Relaxed structures: AuSn4

A uniaxial stress strained AuSn4 along [001]. Positive strain is tensile. The atoms and the rest of the lattice relaxed, so that the only stress is the imposed one.

AuSn4 (Ccce), relaxed in PBEsol+D3(BJ) (VASP):
{"group": "Ccce", "origin": 2, "cell": {"a": 6.407, "b": 11.587, "c": 6.418}, "sites": [["Au", "4b", 0, 0.25, 0.75], ["Sn", "16i", 0.1616, 0.1184, 0.0829]]}

AuSn4 (Ccce), relaxed in HSE12+SOC (our DFT code):
{"group": "Ccce", "origin": 2, "cell": {"a": 6.54, "b": 11.768, "c": 6.523}, "sites": [["Au", "4b", 0, 0.25, 0.75], ["Sn", "16i", 0.1632, 0.1199, 0.0849]]}

AuSn4 (Ccce), -0.8% uniaxial strain along [001], relaxed in HSE12+SOC (our DFT code):
{"group": "Ccce", "origin": 2, "cell": {"a": 6.545, "b": 11.807, "c": 6.47}, "sites": [["Au", "4b", 0, 0.25, 0.75], ["Sn", "16i", 0.164, 0.1196, 0.0851]]}

AuSn4 (Ccce), +0.8% uniaxial strain along [001], relaxed in HSE12+SOC (our DFT code):
{"group": "Ccce", "origin": 2, "cell": {"a": 6.538, "b": 11.725, "c": 6.574}, "sites": [["Au", "4b", 0, 0.25, 0.75], ["Sn", "16i", 0.1623, 0.1202, 0.0848]]}

AuSn4 (Ccce), +1.6% uniaxial strain along [001], relaxed in PBEsol+D3(BJ) (VASP):
{"group": "Ccce", "origin": 2, "cell": {"a": 6.399, "b": 11.484, "c": 6.521}, "sites": [["Au", "4b", 0, 0.25, 0.75], ["Sn", "16i", 0.1594, 0.119, 0.0827]]}

AuSn4 (Ccce), +1.6% uniaxial strain along [001], relaxed in HSE12+SOC (our DFT code):
{"group": "Ccce", "origin": 2, "cell": {"a": 6.53, "b": 11.691, "c": 6.626}, "sites": [["Au", "4b", 0, 0.25, 0.75], ["Sn", "16i", 0.1616, 0.1204, 0.0847]]}

AuSn4 (Ccce), +1.6% uniaxial strain along [001], other dimensions held, relaxed in HSE12+SOC (our DFT code):
{"group": "Ccce", "origin": 2, "cell": {"a": 6.541, "b": 11.766, "c": 6.626}, "sites": [["Au", "4b", 0, 0.25, 0.75], ["Sn", "16i", 0.1624, 0.1206, 0.0845]]}
